Relaxed structures: La3FeBi

Biaxial strain was applied to La3FeBi in the (0001) plane. Positive strain is tensile. Indices refer to the conventional cell of the ordered crystal (R3m). On the cubic axes of the simpler crystal in which Fe and La aren't told apart, (0001) is of the type {111}. The atoms and the rest of the lattice relaxed, so that the only stress is the imposed one.

La3FeBi (R3m), relaxed in PBEsol (our DFT code):
{"group": "R3m", "cell": {"a": 7.326, "c": 9.04}, "sites": [["Bi", "3a", 0, 0, 0.3363], ["Fe", "3a", 0, 0, 0.8569], ["La", "9b", 0.1675, 0.3349, 0.6663]]}

La3FeBi (R3m), relaxed in LDA (VASP):
{"group": "R3m", "cell": {"a": 7.26, "c": 8.929}, "sites": [["Bi", "3a", 0, 0, 0.3366], ["Fe", "3a", 0, 0, 0.8527], ["La", "9b", 0.167, 0.3341, 0.6676]]}

La3FeBi (R3m), relaxed in vdW-DF3-opt1 (Quantum ESPRESSO):
{"group": "R3m", "cell": {"a": 7.372, "c": 9.081}, "sites": [["Bi", "3a", 0, 0, 0.3367], ["Fe", "3a", 0, 0, 0.8544], ["La", "9b", 0.167, 0.334, 0.667]]}

La3FeBi (R3m), relaxed in HSE06 (our DFT code):
{"group": "R3m", "cell": {"a": 7.404, "c": 9.22}, "sites": [["Bi", "3a", 0, 0, 0.3366], ["Fe", "3a", 0, 0, 0.8629], ["La", "9b", 0.1693, 0.3386, 0.6642]]}

La3FeBi (R3m), relaxed in HSE12s+SOC (our DFT code):
{"group": "R3m", "cell": {"a": 7.418, "c": 9.211}, "sites": [["Bi", "3a", 0, 0, 0.3372], ["Fe", "3a", 0, 0, 0.8586], ["La", "9b", 0.169, 0.338, 0.6654]]}

La3FeBi (R3m), relaxed in AM05 (SIESTA):
{"group": "R3m", "cell": {"a": 7.34, "c": 9.112}, "sites": [["Bi", "3a", 0, 0, 0.3353], ["Fe", "3a", 0, 0, 0.8619], ["La", "9b", 0.1678, 0.3357, 0.665]]}

La3FeBi (R3m), -2% biaxial strain in the (0001) plane, relaxed in r2SCAN (our DFT code):
{"group": "R3m", "cell": {"a": 7.279, "c": 9.331}, "sites": [["Bi", "3a", 0, 0, 0.3365], ["Fe", "3a", 0, 0, 0.8632], ["La", "9b", 0.1675, 0.3349, 0.6641]]}

La3FeBi (R3m), -2% biaxial strain in the (0001) plane, relaxed in PBEsol (our DFT code):
{"group": "R3m", "cell": {"a": 7.18, "c": 9.171}, "sites": [["Bi", "3a", 0, 0, 0.336], ["Fe", "3a", 0, 0, 0.8596], ["La", "9b", 0, 0.5, 0.3322]]}

La3FeBi (R3m), -2% biaxial strain in the (0001) plane, relaxed in LDA (VASP):
{"group": "R3m", "cell": {"a": 7.113, "c": 9.072}, "sites": [["Bi", "3a", 0, 0, 0.3362], ["Fe", "3a", 0, 0, 0.8564], ["La", "9b", 0.0007, 0.5004, 0.3331]]}

La3FeBi (R3m), -2% biaxial strain in the (0001) plane, relaxed in vdW-DF3-opt1 (Quantum ESPRESSO):
{"group": "R3m", "cell": {"a": 7.224, "c": 9.214}, "sites": [["Bi", "3a", 0, 0, 0.3365], ["Fe", "3a", 0, 0, 0.857], ["La", "9b", 0.0008, 0.5004, 0.3329]]}

La3FeBi (R3m), -2% biaxial strain in the (0001) plane, relaxed in HSE06 (our DFT code):
{"group": "R3m", "cell": {"a": 7.256, "c": 9.338}, "sites": [["Bi", "3a", 0, 0, 0.3363], ["Fe", "3a", 0, 0, 0.8655], ["La", "9b", 0.1683, 0.3367, 0.6634]]}

La3FeBi (R3m), -2% biaxial strain in the (0001) plane, relaxed in HSE12s+SOC (our DFT code):
{"group": "R3m", "cell": {"a": 7.27, "c": 9.333}, "sites": [["Bi", "3a", 0, 0, 0.3368], ["Fe", "3a", 0, 0, 0.8621], ["La", "9b", 0.1683, 0.3366, 0.6644]]}

La3FeBi (R3m), -1% biaxial strain in the (0001) plane, relaxed in r2SCAN (our DFT code):
{"group": "R3m", "cell": {"a": 7.353, "c": 9.268}, "sites": [["Bi", "3a", 0, 0, 0.3366], ["Fe", "3a", 0, 0, 0.8621], ["La", "9b", 0.168, 0.3359, 0.6645]]}

La3FeBi (R3m), -1% biaxial strain in the (0001) plane, relaxed in PBEsol (our DFT code):
{"group": "R3m", "cell": {"a": 7.253, "c": 9.103}, "sites": [["Bi", "3a", 0, 0, 0.3361], ["Fe", "3a", 0, 0, 0.8582], ["La", "9b", 0.1671, 0.3342, 0.6659]]}

La3FeBi (R3m), -1% biaxial strain in the (0001) plane, relaxed in LDA (VASP):
{"group": "R3m", "cell": {"a": 7.186, "c": 9.0}, "sites": [["Bi", "3a", 0, 0, 0.3363], ["Fe", "3a", 0, 0, 0.8549], ["La", "9b", 0.1667, 0.3334, 0.667]]}

La3FeBi (R3m), -1% biaxial strain in the (0001) plane, relaxed in vdW-DF3-opt1 (Quantum ESPRESSO):
{"group": "R3m", "cell": {"a": 7.298, "c": 9.146}, "sites": [["Bi", "3a", 0, 0, 0.3366], ["Fe", "3a", 0, 0, 0.8557], ["La", "9b", 0, 0.5, 0.3333]]}

La3FeBi (R3m), -1% biaxial strain in the (0001) plane, relaxed in HSE06 (our DFT code):
{"group": "R3m", "cell": {"a": 7.33, "c": 9.277}, "sites": [["Bi", "3a", 0, 0, 0.3364], ["Fe", "3a", 0, 0, 0.8641], ["La", "9b", 0.1688, 0.3377, 0.6639]]}

La3FeBi (R3m), -1% biaxial strain in the (0001) plane, relaxed in HSE12s+SOC (our DFT code):
{"group": "R3m", "cell": {"a": 7.344, "c": 9.269}, "sites": [["Bi", "3a", 0, 0, 0.3371], ["Fe", "3a", 0, 0, 0.8603], ["La", "9b", 0.1687, 0.3373, 0.6649]]}

La3FeBi (R3m), +1% biaxial strain in the (0001) plane, relaxed in r2SCAN (our DFT code):
{"group": "R3m", "cell": {"a": 7.502, "c": 9.157}, "sites": [["Bi", "3a", 0, 0, 0.6631], ["Fe", "3a", 0, 0, 0.1393], ["La", "9b", 0.0044, 0.5022, 0.6685]]}

La3FeBi (R3m), +1% biaxial strain in the (0001) plane, relaxed in PBEsol (our DFT code):
{"group": "R3m", "cell": {"a": 7.399, "c": 8.98}, "sites": [["Bi", "3a", 0, 0, 0.6636], ["Fe", "3a", 0, 0, 0.144], ["La", "9b", 0.0023, 0.5011, 0.6668]]}

La3FeBi (R3m), +1% biaxial strain in the (0001) plane, relaxed in LDA (VASP):
{"group": "R3m", "cell": {"a": 7.331, "c": 8.868}, "sites": [["Bi", "3a", 0, 0, 0.6632], ["Fe", "3a", 0, 0, 0.148], ["La", "9b", 0.0013, 0.5007, 0.6656]]}

La3FeBi (R3m), +1% biaxial strain in the (0001) plane, relaxed in vdW-DF3-opt1 (Quantum ESPRESSO):
{"group": "R3m", "cell": {"a": 7.446, "c": 9.02}, "sites": [["Bi", "3a", 0, 0, 0.6632], ["Fe", "3a", 0, 0, 0.1465], ["La", "9b", 0.0012, 0.5006, 0.6661]]}

La3FeBi (R3m), +1% biaxial strain in the (0001) plane, relaxed in HSE06 (our DFT code):
{"group": "R3m", "cell": {"a": 7.478, "c": 9.165}, "sites": [["Bi", "3a", 0, 0, 0.3368], ["Fe", "3a", 0, 0, 0.8617], ["La", "9b", 0.1697, 0.3395, 0.6645]]}

La3FeBi (R3m), +1% biaxial strain in the (0001) plane, relaxed in HSE12s+SOC (our DFT code):
{"group": "R3m", "cell": {"a": 7.492, "c": 9.153}, "sites": [["Bi", "3a", 0, 0, 0.6625], ["Fe", "3a", 0, 0, 0.1433], ["La", "9b", 0.0051, 0.5025, 0.6674]]}

La3FeBi (R3m), +2% biaxial strain in the (0001) plane, relaxed in r2SCAN (our DFT code) (doubtful):
{"group": "R3m", "cell": {"a": 7.576, "c": 9.106}, "sites": [["Bi", "3a", 0, 0, 0.663], ["Fe", "3a", 0, 0, 0.14], ["La", "9b", 0.0053, 0.5027, 0.6683]]}

La3FeBi (R3m), +2% biaxial strain in the (0001) plane, relaxed in PBEsol (our DFT code):
{"group": "R3m", "cell": {"a": 7.473, "c": 8.923}, "sites": [["Bi", "3a", 0, 0, 0.6634], ["Fe", "3a", 0, 0, 0.1448], ["La", "9b", 0.0029, 0.5014, 0.6666]]}

La3FeBi (R3m), +2% biaxial strain in the (0001) plane, relaxed in LDA (VASP):
{"group": "R3m", "cell": {"a": 7.404, "c": 8.807}, "sites": [["Bi", "3a", 0, 0, 0.663], ["Fe", "3a", 0, 0, 0.149], ["La", "9b", 0.0018, 0.5009, 0.6653]]}

La3FeBi (R3m), +2% biaxial strain in the (0001) plane, relaxed in vdW-DF3-opt1 (Quantum ESPRESSO):
{"group": "R3m", "cell": {"a": 7.519, "c": 8.962}, "sites": [["Bi", "3a", 0, 0, 0.663], ["Fe", "3a", 0, 0, 0.1473], ["La", "9b", 0.0017, 0.5008, 0.6659]]}

La3FeBi (R3m), +2% biaxial strain in the (0001) plane, relaxed in HSE06 (our DFT code):
{"group": "R3m", "cell": {"a": 7.552, "c": 9.114}, "sites": [["Bi", "3a", 0, 0, 0.663], ["Fe", "3a", 0, 0, 0.1394], ["La", "9b", 0.007, 0.5035, 0.6685]]}

La3FeBi (R3m), +2% biaxial strain in the (0001) plane, relaxed in HSE12s+SOC (our DFT code):
{"group": "R3m", "cell": {"a": 7.567, "c": 9.095}, "sites": [["Bi", "3a", 0, 0, 0.6622], ["Fe", "3a", 0, 0, 0.1458], ["La", "9b", 0.0053, 0.5026, 0.6666]]}

La3FeBi (R3m), +2% biaxial strain in the (0001) plane, relaxed in AM05 (SIESTA):
{"group": "R3m", "cell": {"a": 7.487, "c": 8.998}, "sites": [["Bi", "3a", 0, 0, 0.6642], ["Fe", "3a", 0, 0, 0.1399], ["La", "9b", 0.0038, 0.5019, 0.6679]]}

La3FeBi (R3m), +2% biaxial strain in the (0001) plane, other dimensions held, relaxed in r2SCAN (our DFT code):
{"group": "R3m", "cell": {"a": 7.576, "c": 9.212}, "sites": [["Bi", "3a", 0, 0, 0.663], ["Fe", "3a", 0, 0, 0.1384], ["La", "9b", 0.0055, 0.5027, 0.6688]]}

La3FeBi (R3m), +2% biaxial strain in the (0001) plane, other dimensions held, relaxed in PBEsol (our DFT code):
{"group": "R3m", "cell": {"a": 7.473, "c": 9.04}, "sites": [["Bi", "3a", 0, 0, 0.6635], ["Fe", "3a", 0, 0, 0.1424], ["La", "9b", 0.0031, 0.5016, 0.6673]]}

La3FeBi (R3m), +2% biaxial strain in the (0001) plane, other dimensions held, relaxed in LDA (VASP):
{"group": "R3m", "cell": {"a": 7.404, "c": 8.933}, "sites": [["Bi", "3a", 0, 0, 0.6633], ["Fe", "3a", 0, 0, 0.1454], ["La", "9b", 0.0022, 0.5011, 0.6664]]}

La3FeBi (R3m), +2% biaxial strain in the (0001) plane, other dimensions held, relaxed in vdW-DF3-opt1 (Quantum ESPRESSO):
{"group": "R3m", "cell": {"a": 7.519, "c": 9.08}, "sites": [["Bi", "3a", 0, 0, 0.6631], ["Fe", "3a", 0, 0, 0.1447], ["La", "9b", 0.0018, 0.5009, 0.6667]]}

La3FeBi (R3m), +2% biaxial strain in the (0001) plane, other dimensions held, relaxed in HSE06 (our DFT code):
{"group": "R3m", "cell": {"a": 7.552, "c": 9.221}, "sites": [["Bi", "3a", 0, 0, 0.663], ["Fe", "3a", 0, 0, 0.1377], ["La", "9b", 0.0074, 0.5037, 0.6691]]}

La3FeBi (R3m), +2% biaxial strain in the (0001) plane, other dimensions held, relaxed in HSE12s+SOC (our DFT code):
{"group": "R3m", "cell": {"a": 7.567, "c": 9.211}, "sites": [["Bi", "3a", 0, 0, 0.6623], ["Fe", "3a", 0, 0, 0.1427], ["La", "9b", 0.0064, 0.5032, 0.6676]]}
